Relaxed structures: Zn2CdGe3As6

In Zn2CdGe3As6, every Cd atom was replaced by Be, Mg or Hg. Each began in the structure of Zn2CdGe3As6, and the atoms and the lattice relaxed within its symmetry.

Zn2CdGe3As6 (C2), relaxed in optPBE-vdW (VASP):
{"group": "C2", "cell": {"a": 13.155, "b": 5.806, "c": 8.285, "beta": 109.27}, "sites": [["As", "4c", 0.0028, 0.2623, 0.2582], ["As", "4c", 0.169, 0.7542, 0.5802], ["As", "4c", 0.172, 0.7334, 0.0896], ["Cd", "2a", 0, 0.9975, 0], ["Ge", "2b", 0, 0.0036, 0.5], ["Ge", "4c", 0.1674, 0.499, 0.8297], ["Zn", "4c", 0.1682, 0.5006, 0.3392]]}

Zn2CdGe3As6 (C2), relaxed in HSEsol (our DFT code):
{"group": "C2", "cell": {"a": 12.848, "b": 5.631, "c": 8.069, "beta": 109.75}, "sites": [["As", "4c", 0.0018, 0.2617, 0.2587], ["As", "4c", 0.168, 0.7539, 0.581], ["As", "4c", 0.1726, 0.7343, 0.0882], ["Cd", "2a", 0, 0.9979, 0], ["Ge", "2b", 0, 0.0029, 0.5], ["Ge", "4c", 0.1674, 0.4993, 0.8297], ["Zn", "4c", 0.1681, 0.5004, 0.3382]]}

Zn2CdGe3As6 (C2), relaxed in WC (SIESTA):
{"group": "C2", "cell": {"a": 12.965, "b": 5.741, "c": 8.172, "beta": 109.09}, "sites": [["As", "4c", 0.0032, 0.2619, 0.257], ["As", "4c", 0.1692, 0.7542, 0.58], ["As", "4c", 0.1713, 0.7339, 0.09], ["Cd", "2a", 0, 0.997, 0], ["Ge", "2b", 0, 0.0037, 0.5], ["Ge", "4c", 0.1675, 0.4991, 0.83], ["Zn", "4c", 0.1682, 0.5006, 0.3391]]}

BeZn2Ge3As6 (C2), relaxed in PBEsol (our DFT code):
{"group": "C2", "cell": {"a": 12.367, "b": 5.565, "c": 7.842, "beta": 108.08}, "sites": [["As", "4c", 0.002, 0.2366, 0.2341], ["As", "4c", 0.1552, 0.7684, 0.0823], ["As", "4c", 0.1702, 0.7451, 0.5808], ["Be", "2a", 0, 0.0013, 0], ["Ge", "2b", 0, 0.9972, 0.5], ["Ge", "4c", 0.1662, 0.5015, 0.8382], ["Zn", "4c", 0.1645, 0.4992, 0.3262]]}

BeZn2Ge3As6 (C2), relaxed in optPBE-vdW (VASP):
{"group": "C2", "cell": {"a": 12.62, "b": 5.682, "c": 8.004, "beta": 108.05}, "sites": [["As", "4c", 0.0017, 0.2359, 0.2335], ["As", "4c", 0.1549, 0.7694, 0.0818], ["As", "4c", 0.1698, 0.7448, 0.5812], ["Be", "2a", 0, 0.0012, 0], ["Ge", "2b", 0, 0.9968, 0.5], ["Ge", "4c", 0.1661, 0.5018, 0.8385], ["Zn", "4c", 0.1644, 0.4991, 0.3259]]}

BeZn2Ge3As6 (C2), relaxed in HSE06 (our DFT code):
{"group": "C2", "cell": {"a": 12.463, "b": 5.576, "c": 7.888, "beta": 108.46}, "sites": [["As", "4c", 0.0006, 0.2359, 0.2349], ["As", "4c", 0.1563, 0.769, 0.0807], ["As", "4c", 0.1685, 0.745, 0.5825], ["Be", "2a", 0, 0.0011, 0], ["Ge", "2b", 0, 0.9973, 0.5], ["Ge", "4c", 0.1661, 0.5016, 0.8384], ["Zn", "4c", 0.1645, 0.4993, 0.3266]]}

BeZn2Ge3As6 (C2), relaxed in HSEsol (our DFT code):
{"group": "C2", "cell": {"a": 12.348, "b": 5.525, "c": 7.815, "beta": 108.45}, "sites": [["As", "4c", 0.0009, 0.2364, 0.2352], ["As", "4c", 0.1563, 0.7683, 0.0811], ["As", "4c", 0.1688, 0.7451, 0.5821], ["Be", "2a", 0, 0.0011, 0], ["Ge", "2b", 0, 0.9976, 0.5], ["Ge", "4c", 0.1661, 0.5015, 0.8382], ["Zn", "4c", 0.1646, 0.4993, 0.3267]]}

MgZn2Ge3As6 (C2), relaxed in PBEsol (our DFT code):
{"group": "C2", "cell": {"a": 12.853, "b": 5.661, "c": 8.081, "beta": 109.46}, "sites": [["As", "4c", 0.002, 0.2601, 0.2559], ["As", "4c", 0.1697, 0.7539, 0.5787], ["As", "4c", 0.1704, 0.736, 0.0874], ["Ge", "2b", 0, 0.0032, 0.5], ["Ge", "4c", 0.1678, 0.4992, 0.8289], ["Mg", "2a", 0, 0.998, 0], ["Zn", "4c", 0.1671, 0.5002, 0.3361]]}

MgZn2Ge3As6 (C2), relaxed in optPBE-vdW (VASP):
{"group": "C2", "cell": {"a": 13.104, "b": 5.78, "c": 8.247, "beta": 109.33}, "sites": [["As", "4c", 0.0018, 0.2577, 0.2546], ["As", "4c", 0.1693, 0.7392, 0.0866], ["As", "4c", 0.1694, 0.753, 0.5796], ["Ge", "2b", 0, 0.0029, 0.5], ["Ge", "4c", 0.1675, 0.4989, 0.8299], ["Mg", "2a", 0, 0.9988, 0], ["Zn", "4c", 0.1671, 0.5003, 0.3357]]}

MgZn2Ge3As6 (C2), relaxed in HSE06 (our DFT code):
{"group": "C2", "cell": {"a": 12.97, "b": 5.664, "c": 8.13, "beta": 110.0}, "sites": [["As", "4c", 0.0003, 0.258, 0.256], ["As", "4c", 0.1679, 0.7531, 0.5807], ["As", "4c", 0.1708, 0.739, 0.0851], ["Ge", "2b", 0, 0.0025, 0.5], ["Ge", "4c", 0.1676, 0.4992, 0.8297], ["Mg", "2a", 0, 0.9987, 0], ["Zn", "4c", 0.167, 0.5002, 0.3352]]}

MgZn2Ge3As6 (C2), relaxed in HSEsol (our DFT code):
{"group": "C2", "cell": {"a": 12.847, "b": 5.612, "c": 8.052, "beta": 110.0}, "sites": [["As", "4c", 0.0006, 0.2588, 0.2563], ["As", "4c", 0.1683, 0.7534, 0.5801], ["As", "4c", 0.171, 0.7378, 0.0856], ["Ge", "2b", 0, 0.0025, 0.5], ["Ge", "4c", 0.1677, 0.4993, 0.8293], ["Mg", "2a", 0, 0.9985, 0], ["Zn", "4c", 0.167, 0.5001, 0.3354]]}

Zn2HgGe3As6 (C2), relaxed in PBEsol (our DFT code):
{"group": "C2", "cell": {"a": 12.855, "b": 5.686, "c": 8.099, "beta": 109.15}, "sites": [["As", "4c", 0.0036, 0.2628, 0.2582], ["As", "4c", 0.1691, 0.7548, 0.5803], ["As", "4c", 0.172, 0.7325, 0.0909], ["Ge", "2b", 0, 0.0033, 0.5], ["Ge", "4c", 0.1673, 0.4992, 0.8299], ["Hg", "2a", 0, 0.9966, 0], ["Zn", "4c", 0.1685, 0.5007, 0.3403]]}

Zn2HgGe3As6 (C2), relaxed in optPBE-vdW (VASP):
{"group": "C2", "cell": {"a": 13.175, "b": 5.813, "c": 8.294, "beta": 109.31}, "sites": [["As", "4c", 0.0031, 0.2631, 0.2586], ["As", "4c", 0.1688, 0.755, 0.5805], ["As", "4c", 0.1727, 0.7322, 0.0907], ["Ge", "2b", 0, 0.0038, 0.5], ["Ge", "4c", 0.1673, 0.4994, 0.8298], ["Hg", "2a", 0, 0.9957, 0], ["Zn", "4c", 0.1684, 0.5006, 0.3404]]}

Zn2HgGe3As6 (C2), relaxed in HSE06 (our DFT code):
{"group": "C2", "cell": {"a": 12.987, "b": 5.69, "c": 8.155, "beta": 109.77}, "sites": [["As", "4c", 0.0019, 0.2615, 0.2589], ["As", "4c", 0.1675, 0.7538, 0.5819], ["As", "4c", 0.1727, 0.7346, 0.0885], ["Ge", "2b", 0, 0.0027, 0.5], ["Ge", "4c", 0.1673, 0.4993, 0.8303], ["Hg", "2a", 0, 0.9977, 0], ["Zn", "4c", 0.1683, 0.5006, 0.339]]}

Zn2HgGe3As6 (C2), relaxed in HSEsol (our DFT code):
{"group": "C2", "cell": {"a": 12.841, "b": 5.635, "c": 8.068, "beta": 109.67}, "sites": [["As", "4c", 0.0023, 0.2618, 0.2588], ["As", "4c", 0.1678, 0.754, 0.5815], ["As", "4c", 0.1725, 0.7341, 0.089], ["Ge", "2b", 0, 0.0027, 0.5], ["Ge", "4c", 0.1673, 0.4994, 0.8302], ["Hg", "2a", 0, 0.9975, 0], ["Zn", "4c", 0.1683, 0.5006, 0.3391]]}

Zn2HgGe3As6 (C2), relaxed in WC (SIESTA):
{"group": "C2", "cell": {"a": 12.97, "b": 5.753, "c": 8.18, "beta": 109.0}, "sites": [["As", "4c", 0.0037, 0.2625, 0.2576], ["As", "4c", 0.1689, 0.7545, 0.5808], ["As", "4c", 0.1717, 0.733, 0.0914], ["Ge", "2b", 0, 0.0036, 0.5], ["Ge", "4c", 0.1673, 0.4993, 0.8305], ["Hg", "2a", 0, 0.9963, 0], ["Zn", "4c", 0.1687, 0.5006, 0.341]]}

MgZn2Ge3As6 (C2), held on the lattice of Zn2CdGe3As6, relaxed in r2SCAN (our DFT code):
{"group": "C2", "cell": {"a": 12.93, "b": 5.684, "c": 8.129, "beta": 109.55}, "sites": [["As", "4c", 0.0014, 0.2591, 0.2561], ["As", "4c", 0.1689, 0.7533, 0.5797], ["As", "4c", 0.1706, 0.7375, 0.0865], ["Ge", "2b", 0, 0.0032, 0.5], ["Ge", "4c", 0.1676, 0.4989, 0.8295], ["Mg", "2a", 0, 0.9986, 0], ["Zn", "4c", 0.1672, 0.5002, 0.3359]]}

MgZn2Ge3As6 (C2), held on the lattice of Zn2CdGe3As6, relaxed in PBEsol (our DFT code):
{"group": "C2", "cell": {"a": 12.849, "b": 5.68, "c": 8.095, "beta": 109.19}, "sites": [["As", "4c", 0.0022, 0.2602, 0.256], ["As", "4c", 0.1697, 0.7538, 0.5788], ["As", "4c", 0.1704, 0.7359, 0.0876], ["Ge", "2b", 0, 0.0033, 0.5], ["Ge", "4c", 0.1678, 0.4991, 0.829], ["Mg", "2a", 0, 0.9981, 0], ["Zn", "4c", 0.1672, 0.5003, 0.3364]]}

MgZn2Ge3As6 (C2), held on the lattice of Zn2CdGe3As6, relaxed in optPBE-vdW (VASP):
{"group": "C2", "cell": {"a": 13.155, "b": 5.806, "c": 8.285, "beta": 109.27}, "sites": [["As", "4c", 0.0019, 0.2577, 0.2547], ["As", "4c", 0.1693, 0.7529, 0.5796], ["As", "4c", 0.1693, 0.7392, 0.0866], ["Ge", "2b", 0, 0.0031, 0.5], ["Ge", "4c", 0.1675, 0.4988, 0.83], ["Mg", "2a", 0, 0.9989, 0], ["Zn", "4c", 0.1672, 0.5004, 0.3357]]}

MgZn2Ge3As6 (C2), held on the lattice of Zn2CdGe3As6, relaxed in HSE06 (our DFT code):
{"group": "C2", "cell": {"a": 12.994, "b": 5.687, "c": 8.157, "beta": 109.84}, "sites": [["As", "4c", 0.0004, 0.258, 0.2561], ["As", "4c", 0.1679, 0.7529, 0.5809], ["As", "4c", 0.1708, 0.739, 0.0852], ["Ge", "2b", 0, 0.0026, 0.5], ["Ge", "4c", 0.1675, 0.4991, 0.8298], ["Mg", "2a", 0, 0.9989, 0], ["Zn", "4c", 0.167, 0.5002, 0.3354]]}

MgZn2Ge3As6 (C2), held on the lattice of Zn2CdGe3As6, relaxed in HSEsol (our DFT code):
{"group": "C2", "cell": {"a": 12.846, "b": 5.631, "c": 8.069, "beta": 109.74}, "sites": [["As", "4c", 0.0008, 0.2588, 0.2564], ["As", "4c", 0.1683, 0.7533, 0.5803], ["As", "4c", 0.171, 0.7378, 0.0858], ["Ge", "2b", 0, 0.0026, 0.5], ["Ge", "4c", 0.1676, 0.4992, 0.8294], ["Mg", "2a", 0, 0.9987, 0], ["Zn", "4c", 0.1671, 0.5002, 0.3356]]}
